Relaxed structures: Pb3SnS4

In Pb3SnS4, every Sn atom was replaced by Mg, Zn or Ge. Each began in the structure of Pb3SnS4, and the atoms and the lattice relaxed within its symmetry.

Pb3SnS4 (Amm2), relaxed in r2SCAN (our DFT code):
{"group": "Amm2", "cell": {"a": 8.438, "b": 4.144, "c": 11.954}, "sites": [["Pb", "2a", 0, 0, 0.8675], ["Pb", "4c", 0.253, 0, 0.1271], ["S", "2a", 0, 0, 0.644], ["S", "2b", 0.5, 0, 0.6575], ["S", "4c", 0.2567, 0, 0.3534], ["Sn", "2b", 0.5, 0, 0.87]]}

Pb3SnS4 (Amm2), relaxed in PBEsol (our DFT code):
{"group": "Amm2", "cell": {"a": 8.361, "b": 4.081, "c": 11.536}, "sites": [["Pb", "2a", 0, 0, 0.8703], ["Pb", "4c", 0.2534, 0, 0.1232], ["S", "2a", 0, 0, 0.6384], ["S", "2b", 0.5, 0, 0.6529], ["S", "4c", 0.2573, 0, 0.3591], ["Sn", "2b", 0.5, 0, 0.8738]]}

Pb3SnS4 (Amm2), relaxed in LDA (GPAW):
{"group": "Amm2", "cell": {"a": 8.262, "b": 4.039, "c": 11.345}, "sites": [["Pb", "2a", 0, 0, 0.8722], ["Pb", "4c", 0.2533, 0, 0.1215], ["S", "2a", 0, 0, 0.6385], ["S", "2b", 0.5, 0, 0.6521], ["S", "4c", 0.2573, 0, 0.3596], ["Sn", "2b", 0.5, 0, 0.8752]]}

Pb3MgS4 (Amm2), unstable to distortion according to a learned potential, relaxed in PBEsol (our DFT code):
{"group": "Amm2", "cell": {"a": 8.261, "b": 3.937, "c": 11.763}, "sites": [["Mg", "2b", 0.5, 0, 0.844], ["Pb", "2a", 0, 0, 0.8798], ["Pb", "4c", 0.2543, 0, 0.1293], ["S", "2a", 0, 0, 0.6552], ["S", "2b", 0.5, 0, 0.6359], ["S", "4c", 0.2817, 0, 0.3632]]}

Pb3MgS4 (Amm2), unstable to distortion according to a learned potential, relaxed in LDA (GPAW):
{"group": "Amm2", "cell": {"a": 8.171, "b": 3.894, "c": 11.536}, "sites": [["Mg", "2b", 0.5, 0, 0.8454], ["Pb", "2a", 0, 0, 0.8825], ["Pb", "4c", 0.2539, 0, 0.1273], ["S", "2a", 0, 0, 0.6553], ["S", "2b", 0.5, 0, 0.6349], ["S", "4c", 0.2816, 0, 0.3637]]}

Pb3ZnS4 (Amm2), unstable to distortion according to a learned potential, relaxed in PBEsol (our DFT code):
{"group": "Amm2", "cell": {"a": 8.216, "b": 3.894, "c": 11.625}, "sites": [["Pb", "2a", 0, 0, 0.8812], ["Pb", "4c", 0.2556, 0, 0.1265], ["S", "2a", 0, 0, 0.6553], ["S", "2b", 0.5, 0, 0.6396], ["S", "4c", 0.2908, 0, 0.3665], ["Zn", "2b", 0.5, 0, 0.8377]]}

Pb3ZnS4 (Amm2), unstable to distortion according to a learned potential, relaxed in LDA (GPAW):
{"group": "Amm2", "cell": {"a": 8.128, "b": 3.844, "c": 11.418}, "sites": [["Pb", "2a", 0, 0, 0.8834], ["Pb", "4c", 0.2554, 0, 0.1242], ["S", "2a", 0, 0, 0.6557], ["S", "2b", 0.5, 0, 0.6391], ["S", "4c", 0.2918, 0, 0.3674], ["Zn", "2b", 0.5, 0, 0.8387]]}

Pb3GeS4 (Amm2), unstable to distortion according to a learned potential, relaxed in PBEsol (our DFT code):
{"group": "Amm2", "cell": {"a": 8.276, "b": 4.016, "c": 11.338}, "sites": [["Ge", "2b", 0.5, 0, 0.8653], ["Pb", "2a", 0, 0, 0.872], ["Pb", "4c", 0.2554, 0, 0.1204], ["S", "2a", 0, 0, 0.6378], ["S", "2b", 0.5, 0, 0.6589], ["S", "4c", 0.2682, 0, 0.3625]]}

Pb3GeS4 (Amm2), unstable to distortion according to a learned potential, relaxed in LDA (GPAW):
{"group": "Amm2", "cell": {"a": 8.177, "b": 3.974, "c": 11.163}, "sites": [["Ge", "2b", 0.5, 0, 0.8672], ["Pb", "2a", 0, 0, 0.8734], ["Pb", "4c", 0.2556, 0, 0.1186], ["S", "2a", 0, 0, 0.638], ["S", "2b", 0.5, 0, 0.6582], ["S", "4c", 0.2685, 0, 0.363]]}

Pb3GeS4 (Amm2), held on the lattice of Pb3SnS4, relaxed in r2SCAN (our DFT code):
{"group": "Amm2", "cell": {"a": 8.438, "b": 4.144, "c": 11.955}, "sites": [["Ge", "2b", 0.5, 0, 0.8555], ["Pb", "2a", 0, 0, 0.8688], ["Pb", "4c", 0.2526, 0, 0.1295], ["S", "2a", 0, 0, 0.6459], ["S", "2b", 0.5, 0, 0.6609], ["S", "4c", 0.2644, 0, 0.355]]}

Pb3GeS4 (Amm2), held on the lattice of Pb3SnS4, relaxed in PBEsol (our DFT code):
{"group": "Amm2", "cell": {"a": 8.361, "b": 4.081, "c": 11.538}, "sites": [["Ge", "2b", 0.5, 0, 0.8611], ["Pb", "2a", 0, 0, 0.8707], ["Pb", "4c", 0.2543, 0, 0.1246], ["S", "2a", 0, 0, 0.6399], ["S", "2b", 0.5, 0, 0.6579], ["S", "4c", 0.2671, 0, 0.3606]]}

Pb3GeS4 (Amm2), held on the lattice of Pb3SnS4, relaxed in LDA (GPAW):
{"group": "Amm2", "cell": {"a": 8.261, "b": 4.039, "c": 11.345}, "sites": [["Ge", "2b", 0.5, 0, 0.8634], ["Pb", "2a", 0, 0, 0.8724], ["Pb", "4c", 0.2546, 0, 0.1223], ["S", "2a", 0, 0, 0.6398], ["S", "2b", 0.5, 0, 0.6573], ["S", "4c", 0.2675, 0, 0.3612]]}
